Crystal record: MgAg2GeO4 (I-4)

The starting structure is a calculated one from the Alexandria database (agm004762955).

r2SCAN: meta-GGA DFT (VASP), gave the structure
HSE06: hybrid DFT (VASP), at the r2SCAN geometry
PBEsol: plane-wave DFT (Quantum ESPRESSO), relaxed for itself
SevenNet-0: machine-learned potential, relaxed for itself

Computing times, on virtual CPUs of a shared AMD EPYC server
Method | k-points | One run
r2SCAN (VASP) | 10×10×10 | not given
r2SCAN (GPAW) | 10×10×10 | 7.9 min on 8 CPUs
PBEsol (Quantum ESPRESSO) | 10×10×10 | not given
rSCAN (VASP) | 10×10×10 | not given
TASK (VASP) | 10×10×10 | not given
HSE06 (VASP) | 6×6×6 | not given
SevenNet-0 | n/a | under 1 s on 1 CPU
One run is the wall time to compute the 8-atom cell from scratch, at fixed geometry with those k-points, plus any analysis of its bands, orbitals and charges, which differs between methods.

data_MgAg2GeO4
_symmetry_space_group_name_H-M 'I-4'
_symmetry_Int_Tables_number 82
_cell_length_a 5.057
_cell_length_b 5.057
_cell_length_c 8.593
_cell_angle_alpha 90
_cell_angle_beta 90
_cell_angle_gamma 90
loop_
_atom_site_label
_atom_site_fract_x
_atom_site_fract_y
_atom_site_fract_z
O1 0.1626 0.2659 0.3679
Mg1 0 0 0.5
Ge1 0 0.5 0.25
Ag1 0 0 0
Ag2 0.5 0 0.25

Mg has 4 O at 1.94 Å; Ag has 4 O at 2.37 to 2.40 Å; Ge has 4 O at 1.76 Å.

Property | Method and value
Band gap (eV) | r2SCAN gives 0.76, HSE06 gives 1.97, PBEsol gives 0.20
Formation energy (eV/atom) | r2SCAN gives −1.519, PBEsol gives −1.341, SevenNet-0 gives −1.367
Volume per atom (Å³) | r2SCAN gives 13.73, PBEsol gives 13.61, SevenNet-0 gives 14.31
Bulk modulus (GPa) | SevenNet-0 gives 86
Harmonic-mean electron mass (m_e) | r2SCAN gives 0.300

In r2SCAN the gap is indirect; the valence edge is mainly Ag d and O p; the conduction edge is mainly Ag s and O s.

At 0 K, SevenNet-0 finds no imaginary vibration in a supercell of 64 atoms.